Relaxed structures: RuIrCo

Hydrostatic pressure was applied to RuIrCo. The atoms and the lattice relaxed at each pressure.

RuIrCo (P3m1), spin-polarized, relaxed in PBEsol (VASP):
{"group": "P3m1", "cell": {"a": 2.665, "c": 12.429}, "sites": [["Co", "1a", 0, 0, 0.5867], ["Co", "1a", 0, 0, 0.9166], ["Ir", "1c", "2/3", "1/3", 0.4215], ["Ir", "1c", "2/3", "1/3", 0.7516], ["Ru", "1a", 0, 0, 0.246], ["Ru", "1c", "2/3", "1/3", 0.0776]]}

RuIrCo (P3m1), spin-polarized, relaxed in LDA (Quantum ESPRESSO):
{"group": "P3m1", "cell": {"a": 2.649, "c": 12.315}, "sites": [["Co", "1a", 0, 0, 0.5871], ["Co", "1a", 0, 0, 0.9162], ["Ir", "1c", "2/3", "1/3", 0.4222], ["Ir", "1c", "2/3", "1/3", 0.7516], ["Ru", "1a", 0, 0, 0.246], ["Ru", "1c", "2/3", "1/3", 0.0769]]}

RuIrCo (P3m1), spin-polarized, relaxed in BEEF-vdW (VASP):
{"group": "P3m1", "cell": {"a": 2.704, "c": 12.681}, "sites": [["Co", "1a", 0, 0, 0.5861], ["Co", "1a", 0, 0, 0.917], ["Ir", "1c", "2/3", "1/3", 0.4205], ["Ir", "1c", "2/3", "1/3", 0.7513], ["Ru", "1a", 0, 0, 0.246], ["Ru", "1c", "2/3", "1/3", 0.079]]}

RuIrCo (P3m1), spin-polarized, relaxed in LAK (VASP) (doubtful):
{"group": "P3m1", "cell": {"a": 2.716, "c": 12.815}, "sites": [["Co", "1a", 0, 0, 0.5859], ["Co", "1a", 0, 0, 0.9177], ["Ir", "1c", "2/3", "1/3", 0.4208], ["Ir", "1c", "2/3", "1/3", 0.7485], ["Ru", "1a", 0, 0, 0.2461], ["Ru", "1c", "2/3", "1/3", 0.081]]}

RuIrCo (P3m1), at 4 GPa, spin-polarized, relaxed in PBEsol (VASP) (doubtful):
{"group": "P3m1", "cell": {"a": 2.655, "c": 12.37}, "sites": [["Co", "1a", 0, 0, 0.5869], ["Co", "1a", 0, 0, 0.9164], ["Ir", "1c", "2/3", "1/3", 0.4218], ["Ir", "1c", "2/3", "1/3", 0.7516], ["Ru", "1a", 0, 0, 0.246], ["Ru", "1c", "2/3", "1/3", 0.0772]]}

RuIrCo (P3m1), at 4 GPa, spin-polarized, relaxed in LAK (VASP) (doubtful):
{"group": "P3m1", "cell": {"a": 2.703, "c": 12.743}, "sites": [["Co", "1a", 0, 0, 0.5859], ["Co", "1a", 0, 0, 0.9174], ["Ir", "1c", "2/3", "1/3", 0.421], ["Ir", "1c", "2/3", "1/3", 0.7489], ["Ru", "1a", 0, 0, 0.2462], ["Ru", "1c", "2/3", "1/3", 0.0806]]}

RuIrCo (P3m1), at 8 GPa, spin-polarized, relaxed in PBEsol (VASP) (doubtful):
{"group": "P3m1", "cell": {"a": 2.645, "c": 12.314}, "sites": [["Co", "1a", 0, 0, 0.5871], ["Co", "1a", 0, 0, 0.9162], ["Ir", "1c", "2/3", "1/3", 0.4221], ["Ir", "1c", "2/3", "1/3", 0.7516], ["Ru", "1a", 0, 0, 0.2461], ["Ru", "1c", "2/3", "1/3", 0.0769]]}

RuIrCo (P3m1), at 8 GPa, spin-polarized, relaxed in LAK (VASP) (doubtful):
{"group": "P3m1", "cell": {"a": 2.69, "c": 12.678}, "sites": [["Co", "1a", 0, 0, 0.5859], ["Co", "1a", 0, 0, 0.9172], ["Ir", "1c", "2/3", "1/3", 0.4212], ["Ir", "1c", "2/3", "1/3", 0.7492], ["Ru", "1a", 0, 0, 0.2462], ["Ru", "1c", "2/3", "1/3", 0.0802]]}

RuIrCo (P3m1), at 12 GPa, spin-polarized, relaxed in PBEsol (VASP) (doubtful):
{"group": "P3m1", "cell": {"a": 2.636, "c": 12.261}, "sites": [["Co", "1a", 0, 0, 0.5872], ["Co", "1a", 0, 0, 0.9161], ["Ir", "1c", "2/3", "1/3", 0.4224], ["Ir", "1c", "2/3", "1/3", 0.7516], ["Ru", "1a", 0, 0, 0.2461], ["Ru", "1c", "2/3", "1/3", 0.0766]]}

RuIrCo (P3m1), at 12 GPa, spin-polarized, relaxed in LDA (Quantum ESPRESSO):
{"group": "P3m1", "cell": {"a": 2.62, "c": 12.164}, "sites": [["Co", "1a", 0, 0, 0.5876], ["Co", "1a", 0, 0, 0.9157], ["Ir", "1c", "2/3", "1/3", 0.423], ["Ir", "1c", "2/3", "1/3", 0.7516], ["Ru", "1a", 0, 0, 0.2461], ["Ru", "1c", "2/3", "1/3", 0.076]]}

RuIrCo (P3m1), at 12 GPa, spin-polarized, relaxed in BEEF-vdW (VASP) (doubtful):
{"group": "P3m1", "cell": {"a": 2.668, "c": 12.49}, "sites": [["Co", "1a", 0, 0, 0.5865], ["Co", "1a", 0, 0, 0.9167], ["Ir", "1c", "2/3", "1/3", 0.4214], ["Ir", "1c", "2/3", "1/3", 0.7515], ["Ru", "1a", 0, 0, 0.246], ["Ru", "1c", "2/3", "1/3", 0.0778]]}

RuIrCo (P3m1), at 12 GPa, spin-polarized, relaxed in LAK (VASP) (doubtful):
{"group": "P3m1", "cell": {"a": 2.679, "c": 12.618}, "sites": [["Co", "1a", 0, 0, 0.586], ["Co", "1a", 0, 0, 0.917], ["Ir", "1c", "2/3", "1/3", 0.4214], ["Ir", "1c", "2/3", "1/3", 0.7494], ["Ru", "1a", 0, 0, 0.2463], ["Ru", "1c", "2/3", "1/3", 0.0799]]}
